Relaxed structures: PbSnSSe

In PbSnSSe, one Sn atom in 6 (5-fold site) was replaced by Al or Bi. All runs used one cell of 24 atoms, in which the atoms and the lattice relaxed.

PbSnSSe (Cm), relaxed in r2SCAN:
{"group": "Cm", "cell": {"a": 14.782, "b": 4.159, "c": 8.958, "beta": 126.12}, "sites": [["Pb", "2a", 0.1182, 0, 0.013], ["Pb", "2a", 0.376, 0.5, 0.5154], ["S", "2a", 0.3456, 0, 0.1955], ["S", "2a", 0.3526, 0, 0.7022], ["Se", "2a", 0.1423, 0.5, 0.2564], ["Se", "2a", 0.1512, 0.5, 0.7542], ["Sn", "2a", 0.1395, 0, 0.5271], ["Sn", "2a", 0.3746, 0.5, 0.0362]]}

Al substituting for Sn (5-fold site) in PbSnSSe (Cm), 1 in 6, relaxed in r2SCAN:
24
Lattice="-5.0339 0 6.8578 -2.5245 6.1864 -6.9387 -2.5245 -6.1864 -6.9387" pbc="T T T"
Sn -3.332 -2.062 -8.722
Sn -6.864 0.111 -8.687
S -4.782 -4.026 -7.138
S -4.782 -0.099 -7.138
S -4.478 4.124 -6.848
Pb -9.469 0.002 -5.378
Pb -5.68 -2.062 -5.3
Pb -5.643 2.037 -5.226
S -7.401 0.128 -3.668
S -7.294 4.124 -3.677
Se -2.997 4.124 -3.441
Se -3.08 -3.838 -3.021
Se -3.08 -0.286 -3.021
Sn -8.061 2.091 -2.009
Sn -4.339 1.951 -1.749
Al -3.728 -2.062 -1.286
Se -5.266 -3.832 -0.192
Se -5.266 -0.292 -0.192
Se -5.577 4.124 0.098
Pb -6.945 -2.062 1.54
Pb -6.944 2.061 1.561
Pb -3.119 0.025 1.713
S -4.876 1.934 3.271
Sn -5.536 -0.029 4.93

Al substituting for Sn (5-fold site) in PbSnSSe (Cm), 1 in 6, relaxed in PBEsol:
24
Lattice="-4.9029 0 6.7587 -2.3875 6.1089 -6.786 -2.3875 -6.1089 -6.786" pbc="T T T"
Pb -4.21 0.063 -11.96
Sn -3.086 -2.036 -8.487
Sn -6.612 0.046 -8.478
S -4.477 -4.017 -6.977
S -4.477 -0.055 -6.977
S -4.178 4.073 -6.773
Pb -1.861 -2.036 -5.192
Pb -1.822 1.973 -5.174
Pb -5.434 -2.036 -5.078
Pb -5.413 2.024 -5.016
S -7.006 -4.153 -3.544
S -7.006 0.081 -3.544
S -6.972 4.073 -3.54
Se -2.901 4.073 -3.381
Se -3.008 -3.818 -3.031
Se -3.008 -0.255 -3.031
Sn -7.791 2.05 -1.804
Sn -4.224 1.99 -1.692
Al -3.631 -2.036 -1.288
Se -5.142 -3.8 -0.19
Se -5.142 -0.273 -0.19
Se -5.404 4.073 0.073
Pb -3.026 0.012 1.77
Sn -5.404 -0.014 4.982

Bi substituting for Sn (5-fold site) in PbSnSSe (Cm), 1 in 6, relaxed in r2SCAN:
24
Lattice="-5.2235 0 7.0969 -2.3502 6.2345 -6.9861 -2.3502 -6.2345 -6.9861" pbc="T T T"
Sn -6.528 -0.013 -8.64
S -4.594 -4.149 -6.957
S -4.594 -0.008 -6.957
S -4.506 4.156 -6.892
Pb -5.5 -2.078 -5.251
Pb -9.328 -0.036 -5.3
Pb -5.451 2.068 -5.235
S -7.28 -4.156 -3.45
S -7.28 0 -3.45
S -7.283 4.156 -3.436
Se -2.925 -4.144 -3.158
Se -2.925 -0.012 -3.158
Se -2.902 4.156 -3.23
Sn -8.016 -2.078 -1.883
Sn -8.01 2.082 -1.864
Sn -4.178 2.091 -1.654
Bi -4.225 -2.078 -1.635
Se -5.492 -4.119 0.219
Se -5.492 -0.038 0.219
Se -5.56 4.156 0.248
Pb -6.951 -2.078 1.693
Pb -6.977 2.114 1.686
Pb -3.101 0.011 1.751
Sn -5.66 -0.003 5.122

Bi substituting for Sn (5-fold site) in PbSnSSe (Cm), 1 in 6, relaxed in PBEsol:
24
Lattice="-5.0037 0 6.8725 -2.2812 6.216 -6.7871 -2.2812 -6.216 -6.7871" pbc="T T T"
Sn -6.398 0.003 -8.39
S -4.343 -4.145 -6.841
S -4.343 0.001 -6.841
S -4.274 4.144 -6.785
Pb -5.303 -2.072 -5.073
Pb -9.013 -0.045 -5.09
Pb -5.267 2.066 -5.036
S -6.896 -4.123 -3.362
S -6.896 -0.021 -3.362
S -6.904 4.144 -3.361
Se -2.841 -4.135 -3.178
Se -2.841 -0.009 -3.178
Se -2.86 4.144 -3.223
Sn -7.77 -2.072 -1.73
Sn -7.723 2.071 -1.729
Bi -4.133 -2.072 -1.612
Sn -4.117 2.069 -1.602
Se -5.316 -4.121 0.129
Se -5.316 -0.023 0.129
Se -5.364 4.144 0.12
Pb -6.729 -2.072 1.703
Pb -6.731 2.117 1.697
Pb -2.986 0.006 1.752
Sn -5.442 0.001 5.059
